Relaxed structures: CaCuAs

In CaCuAs, every As atom was replaced by P or Sb. Each began in the structure of CaCuAs, and the atoms and the lattice relaxed within its symmetry.

CaCuAs (P63/mmc), relaxed in PBEsol+D3 (GPAW):
{"group": "P6_3/mmc", "cell": {"a": 4.116, "c": 7.65}, "sites": [["As", "2d", "1/3", "2/3", 0.75], ["Ca", "2a", 0, 0, 0], ["Cu", "2c", "1/3", "2/3", 0.25]]}

CaCuAs (P63/mmc), relaxed in MS0 (VASP):
{"group": "P6_3/mmc", "cell": {"a": 4.149, "c": 8.043}, "sites": [["As", "2d", "1/3", "2/3", 0.75], ["Ca", "2a", 0, 0, 0], ["Cu", "2c", "1/3", "2/3", 0.25]]}

CaCuAs (P63/mmc), relaxed in HISS (our DFT code):
{"group": "P6_3/mmc", "cell": {"a": 4.188, "c": 7.916}, "sites": [["As", "2d", "1/3", "2/3", 0.75], ["Ca", "2a", 0, 0, 0], ["Cu", "2c", "1/3", "2/3", 0.25]]}

CaCuAs (P63/mmc), relaxed in AM05 (SIESTA):
{"group": "P6_3/mmc", "cell": {"a": 4.171, "c": 7.817}, "sites": [["As", "2d", "1/3", "2/3", 0.75], ["Ca", "2a", 0, 0, 0], ["Cu", "2c", "1/3", "2/3", 0.25]]}

CaCuP (P63/mmc), relaxed in PBEsol+D3 (GPAW):
{"group": "P6_3/mmc", "cell": {"a": 3.967, "c": 7.634}, "sites": [["Ca", "2a", 0, 0, 0], ["Cu", "2c", "1/3", "2/3", 0.25], ["P", "2d", "1/3", "2/3", 0.75]]}

CaCuP (P63/mmc), relaxed in MS0 (VASP):
{"group": "P6_3/mmc", "cell": {"a": 4.024, "c": 7.946}, "sites": [["Ca", "2a", 0, 0, 0], ["Cu", "2c", "1/3", "2/3", 0.25], ["P", "2d", "1/3", "2/3", 0.75]]}

CaCuP (P63/mmc), relaxed in HISS (our DFT code):
{"group": "P6_3/mmc", "cell": {"a": 4.048, "c": 7.822}, "sites": [["Ca", "2a", 0, 0, 0], ["Cu", "2c", "1/3", "2/3", 0.25], ["P", "2d", "1/3", "2/3", 0.75]]}

CaCuP (P63/mmc), relaxed in AM05 (SIESTA):
{"group": "P6_3/mmc", "cell": {"a": 4.006, "c": 7.806}, "sites": [["Ca", "2a", 0, 0, 0], ["Cu", "2c", "1/3", "2/3", 0.25], ["P", "2d", "1/3", "2/3", 0.75]]}

CaCuSb (P63/mmc), relaxed in PBEsol+D3 (GPAW):
{"group": "P6_3/mmc", "cell": {"a": 4.383, "c": 7.868}, "sites": [["Ca", "2a", 0, 0, 0], ["Cu", "2c", "1/3", "2/3", 0.25], ["Sb", "2d", "1/3", "2/3", 0.75]]}

CaCuSb (P63/mmc), relaxed in MS0 (VASP):
{"group": "P6_3/mmc", "cell": {"a": 4.397, "c": 8.364}, "sites": [["Ca", "2a", 0, 0, 0], ["Cu", "2c", "1/3", "2/3", 0.25], ["Sb", "2d", "1/3", "2/3", 0.75]]}

CaCuSb (P63/mmc), relaxed in AM05 (SIESTA):
{"group": "P6_3/mmc", "cell": {"a": 4.442, "c": 8.006}, "sites": [["Ca", "2a", 0, 0, 0], ["Cu", "2c", "1/3", "2/3", 0.25], ["Sb", "2d", "1/3", "2/3", 0.75]]}

CaCuSb (P63/mmc), held on the lattice of CaCuAs, relaxed in r2SCAN (our DFT code):
{"group": "P6_3/mmc", "cell": {"a": 4.157, "c": 7.949}, "sites": [["Ca", "2a", 0, 0, 0], ["Cu", "2c", "1/3", "2/3", 0.25], ["Sb", "2d", "1/3", "2/3", 0.75]]}

CaCuSb (P63/mmc), held on the lattice of CaCuAs, relaxed in PBEsol (our DFT code):
{"group": "P6_3/mmc", "cell": {"a": 4.129, "c": 7.845}, "sites": [["Ca", "2a", 0, 0, 0], ["Cu", "2c", "1/3", "2/3", 0.25], ["Sb", "2d", "1/3", "2/3", 0.75]]}

CaCuSb (P63/mmc), held on the lattice of CaCuAs, relaxed in PBEsol+D3 (GPAW):
{"group": "P6_3/mmc", "cell": {"a": 4.116, "c": 7.65}, "sites": [["Ca", "2a", 0, 0, 0], ["Cu", "2c", "1/3", "2/3", 0.25], ["Sb", "2d", "1/3", "2/3", 0.75]]}

CaCuSb (P63/mmc), held on the lattice of CaCuAs, relaxed in MS0 (VASP):
{"group": "P6_3/mmc", "cell": {"a": 4.149, "c": 8.043}, "sites": [["Ca", "2a", 0, 0, 0], ["Cu", "2c", "1/3", "2/3", 0.25], ["Sb", "2d", "1/3", "2/3", 0.75]]}

CaCuSb (P63/mmc), held on the lattice of CaCuAs, relaxed in HISS (our DFT code):
{"group": "P6_3/mmc", "cell": {"a": 4.188, "c": 7.916}, "sites": [["Ca", "2a", 0, 0, 0], ["Cu", "2c", "1/3", "2/3", 0.25], ["Sb", "2d", "1/3", "2/3", 0.75]]}

CaCuSb (P63/mmc), held on the lattice of CaCuAs, relaxed in HSE06 (our DFT code):
{"group": "P6_3/mmc", "cell": {"a": 4.196, "c": 7.918}, "sites": [["Ca", "2a", 0, 0, 0], ["Cu", "2c", "1/3", "2/3", 0.25], ["Sb", "2d", "1/3", "2/3", 0.75]]}

CaCuSb (P63/mmc), held on the lattice of CaCuAs, relaxed in AM05 (SIESTA):
{"group": "P6_3/mmc", "cell": {"a": 4.171, "c": 7.817}, "sites": [["Ca", "2a", 0, 0, 0], ["Cu", "2c", "1/3", "2/3", 0.25], ["Sb", "2d", "1/3", "2/3", 0.75]]}
